Relaxed structures: Ni2In3

In Ni2In3, one Ni atom in 12 was replaced by Na or Ta. All runs used one cell of 30 atoms, in which the atoms and the lattice relaxed.

Ni2In3 (P-3m1), relaxed in HSE03:
{"group": "P-3m1", "cell": {"a": 4.382, "c": 5.313}, "sites": [["In", "1a", 0, 0, 0], ["In", "2d", "1/3", "2/3", 0.3527], ["Ni", "2d", "1/3", "2/3", 0.8574]]}

Na substituting for Ni in Ni2In3 (P-3m1), 1 in 12, relaxed in r2SCAN:
{"group": "P31m", "cell": {"a": 7.635, "c": 10.758}, "sites": [["In", "1a", 0, 0, 0.1835], ["In", "1a", 0, 0, 0.6651], ["In", "2b", "1/3", "2/3", 0.1792], ["In", "2b", "1/3", "2/3", 0.6713], ["In", "3c", 0, 0.3344, 0.3236], ["In", "3c", 0, 0.3547, 0.8197], ["In", "3c", 0, 0.6555, 0.0153], ["In", "3c", 0, 0.6673, 0.4978], ["Na", "1a", 0, 0, 0.9223], ["Ni", "1a", 0, 0, 0.4261], ["Ni", "2b", "1/3", "2/3", 0.4275], ["Ni", "2b", "1/3", "2/3", 0.9293], ["Ni", "3c", 0, 0.3257, 0.0707], ["Ni", "3c", 0, 0.3354, 0.569]]}

Na substituting for Ni in Ni2In3 (P-3m1), 1 in 12, relaxed in PBEsol:
{"group": "P31m", "cell": {"a": 7.592, "c": 10.705}, "sites": [["In", "1a", 0, 0, 0.1834], ["In", "1a", 0, 0, 0.6654], ["In", "2b", "1/3", "2/3", 0.1794], ["In", "2b", "1/3", "2/3", 0.6718], ["In", "3c", 0, 0.3344, 0.3233], ["In", "3c", 0, 0.3547, 0.8195], ["In", "3c", 0, 0.6559, 0.0151], ["In", "3c", 0, 0.6673, 0.4978], ["Na", "1a", 0, 0, 0.9217], ["Ni", "1a", 0, 0, 0.4262], ["Ni", "2b", "1/3", "2/3", 0.4279], ["Ni", "2b", "1/3", "2/3", 0.9298], ["Ni", "3c", 0, 0.3259, 0.0707], ["Ni", "3c", 0, 0.3353, 0.5687]]}

Na substituting for Ni in Ni2In3 (P-3m1), 1 in 12, relaxed in r2SCAN+rVV10:
{"group": "P31m", "cell": {"a": 7.598, "c": 10.709}, "sites": [["In", "1a", 0, 0, 0.1834], ["In", "1a", 0, 0, 0.6656], ["In", "2b", "1/3", "2/3", 0.1791], ["In", "2b", "1/3", "2/3", 0.6715], ["In", "3c", 0, 0.3344, 0.3235], ["In", "3c", 0, 0.354, 0.8197], ["In", "3c", 0, 0.6558, 0.0149], ["In", "3c", 0, 0.6673, 0.4978], ["Na", "1a", 0, 0, 0.9225], ["Ni", "1a", 0, 0, 0.4262], ["Ni", "2b", "1/3", "2/3", 0.4275], ["Ni", "2b", "1/3", "2/3", 0.9291], ["Ni", "3c", 0, 0.3259, 0.0708], ["Ni", "3c", 0, 0.3352, 0.5691]]}

Na substituting for Ni in Ni2In3 (P-3m1), 1 in 12, relaxed in HSE06:
{"group": "P31m", "cell": {"a": 7.626, "c": 10.797}, "sites": [["In", "1a", 0, 0, 0.1842], ["In", "1a", 0, 0, 0.6645], ["In", "2b", "1/3", "2/3", 0.1788], ["In", "2b", "1/3", "2/3", 0.6701], ["In", "3c", 0, 0.3345, 0.3242], ["In", "3c", 0, 0.3555, 0.8197], ["In", "3c", 0, 0.6541, 0.0155], ["In", "3c", 0, 0.6671, 0.4977], ["Na", "1a", 0, 0, 0.9225], ["Ni", "1a", 0, 0, 0.4261], ["Ni", "2b", "1/3", "2/3", 0.4266], ["Ni", "2b", "1/3", "2/3", 0.9286], ["Ni", "3c", 0, 0.3242, 0.0714], ["Ni", "3c", 0, 0.3352, 0.5695]]}

Na substituting for Ni in Ni2In3 (P-3m1), 1 in 12, relaxed in HSE03:
{"group": "P31m", "cell": {"a": 7.639, "c": 10.806}, "sites": [["In", "1a", 0, 0, 0.1842], ["In", "1a", 0, 0, 0.6644], ["In", "2b", "1/3", "2/3", 0.1788], ["In", "2b", "1/3", "2/3", 0.6701], ["In", "3c", 0, 0.3345, 0.3243], ["In", "3c", 0, 0.3556, 0.8198], ["In", "3c", 0, 0.654, 0.0154], ["In", "3c", 0, 0.667, 0.4977], ["Na", "1a", 0, 0, 0.9224], ["Ni", "1a", 0, 0, 0.4259], ["Ni", "2b", "1/3", "2/3", 0.4264], ["Ni", "2b", "1/3", "2/3", 0.9284], ["Ni", "3c", 0, 0.324, 0.0717], ["Ni", "3c", 0, 0.3352, 0.5697]]}

Ta substituting for Ni in Ni2In3 (P-3m1), 1 in 12, relaxed in r2SCAN:
{"group": "P31m", "cell": {"a": 7.684, "c": 10.657}, "sites": [["In", "1a", 0, 0, 0.2014], ["In", "1a", 0, 0, 0.6784], ["In", "2b", "1/3", "2/3", 0.1762], ["In", "2b", "1/3", "2/3", 0.6721], ["In", "3c", 0, 0.3399, 0.8164], ["In", "3c", 0, 0.3411, 0.3234], ["In", "3c", 0, 0.6412, 0.008], ["In", "3c", 0, 0.6687, 0.4996], ["Ni", "1a", 0, 0, 0.4393], ["Ni", "2b", "1/3", "2/3", 0.4263], ["Ni", "2b", "1/3", "2/3", 0.9252], ["Ni", "3c", 0, 0.3059, 0.0645], ["Ni", "3c", 0, 0.3381, 0.5667], ["Ta", "1a", 0, 0, 0.9456]]}

Ta substituting for Ni in Ni2In3 (P-3m1), 1 in 12, relaxed in PBEsol:
{"group": "P31m", "cell": {"a": 7.639, "c": 10.607}, "sites": [["In", "1a", 0, 0, 0.2005], ["In", "1a", 0, 0, 0.6782], ["In", "2b", "1/3", "2/3", 0.1764], ["In", "2b", "1/3", "2/3", 0.6726], ["In", "3c", 0, 0.3398, 0.8164], ["In", "3c", 0, 0.3408, 0.3228], ["In", "3c", 0, 0.6422, 0.0082], ["In", "3c", 0, 0.6687, 0.4996], ["Ni", "1a", 0, 0, 0.439], ["Ni", "2b", "1/3", "2/3", 0.4269], ["Ni", "2b", "1/3", "2/3", 0.9256], ["Ni", "3c", 0, 0.3074, 0.0649], ["Ni", "3c", 0, 0.338, 0.5664], ["Ta", "1a", 0, 0, 0.9444]]}

Ta substituting for Ni in Ni2In3 (P-3m1), 1 in 12, relaxed in r2SCAN+rVV10:
{"group": "P31m", "cell": {"a": 7.644, "c": 10.619}, "sites": [["In", "1a", 0, 0, 0.2009], ["In", "1a", 0, 0, 0.6781], ["In", "2b", "1/3", "2/3", 0.1762], ["In", "2b", "1/3", "2/3", 0.6721], ["In", "3c", 0, 0.3402, 0.8164], ["In", "3c", 0, 0.3409, 0.3232], ["In", "3c", 0, 0.6415, 0.0083], ["In", "3c", 0, 0.6685, 0.4995], ["Ni", "1a", 0, 0, 0.4388], ["Ni", "2b", "1/3", "2/3", 0.4263], ["Ni", "2b", "1/3", "2/3", 0.925], ["Ni", "3c", 0, 0.3069, 0.0651], ["Ni", "3c", 0, 0.3377, 0.5667], ["Ta", "1a", 0, 0, 0.945]]}

Ta substituting for Ni in Ni2In3 (P-3m1), 1 in 12, relaxed in HSE06:
{"group": "P31m", "cell": {"a": 7.683, "c": 10.662}, "sites": [["In", "1a", 0, 0, 0.2003], ["In", "1a", 0, 0, 0.6775], ["In", "2b", "1/3", "2/3", 0.176], ["In", "2b", "1/3", "2/3", 0.6713], ["In", "3c", 0, 0.3394, 0.8169], ["In", "3c", 0, 0.3405, 0.3239], ["In", "3c", 0, 0.6415, 0.0092], ["In", "3c", 0, 0.6686, 0.4995], ["Ni", "1a", 0, 0, 0.4386], ["Ni", "2b", "1/3", "2/3", 0.4256], ["Ni", "2b", "1/3", "2/3", 0.9251], ["Ni", "3c", 0, 0.3059, 0.0645], ["Ni", "3c", 0, 0.3383, 0.5672], ["Ta", "1a", 0, 0, 0.9442]]}

Ta substituting for Ni in Ni2In3 (P-3m1), 1 in 12, relaxed in HSE03:
{"group": "P31m", "cell": {"a": 7.693, "c": 10.676}, "sites": [["In", "1a", 0, 0, 0.2003], ["In", "1a", 0, 0, 0.6775], ["In", "2b", "1/3", "2/3", 0.176], ["In", "2b", "1/3", "2/3", 0.6713], ["In", "3c", 0, 0.3394, 0.817], ["In", "3c", 0, 0.3406, 0.3239], ["In", "3c", 0, 0.6417, 0.009], ["In", "3c", 0, 0.6687, 0.4995], ["Ni", "1a", 0, 0, 0.4386], ["Ni", "2b", "1/3", "2/3", 0.4256], ["Ni", "2b", "1/3", "2/3", 0.9249], ["Ni", "3c", 0, 0.306, 0.0647], ["Ni", "3c", 0, 0.3384, 0.5673], ["Ta", "1a", 0, 0, 0.9441]]}
